Trigonal AuScSSe from first principles

This crystal was modelled from AuInSSe (R3m; itself made from PbS by substitution) by replacing In by Sc.

PBE: plane-wave DFT (VASP), gave the structure
SevenNet-l3i5: machine-learned potential, relaxed for itself

Computing times, on virtual CPUs of a shared server
Method | k-points | One run
PBE (VASP) | 12×12×12 | 5.4 min on 1 CPU
SevenNet-l3i5 | n/a | under 1 s on 1 CPU
One run is the wall time to compute the 4-atom cell from scratch, at fixed geometry with those k-points, plus any analysis of its bands, orbitals and charges, which differs between methods.

A machine-learned potential finds that this structure, once disturbed, distorts and gains at least 246 meV per atom. The formation energy's elemental references include the S8 molecule.

The crystal is trigonal (R3m). Its primitive cell in JSON:
{"lattice_angstrom": [[1.9801, 3.4296, 0.0], [-1.9801, 3.4296, 0.0], [0.0, -2.2864, 6.0907]], "species": ["S", "Se", "Sc", "Au"], "fractional": [[0.2519, 0.2519, 0.7556], [0.742, 0.742, 0.2262], [0.9903, 0.9903, 0.9708], [0.5158, 0.5158, 0.5474]]}

Sc has 3 S at 2.64 and 3 Se at 2.77 Å; Au has 3 S at 2.61 Å.

Property | PBE | SevenNet-l3i5
Band gap (eV) | 0.77 | n/a
Formation energy (eV/atom) | −0.868 | −0.925
Volume per atom (Å³) | 20.68 | 24.83
Bulk modulus (GPa) | n/a | 28
Harmonic-mean hole mass (m_e) | 0.24 | n/a

In PBE the gap is indirect; the valence edge is mainly Se p, Au d and S p; the conduction edge is mainly Sc d and Au s.

At 0 K, SevenNet-l3i5 finds a vibration that is very soft or unstable.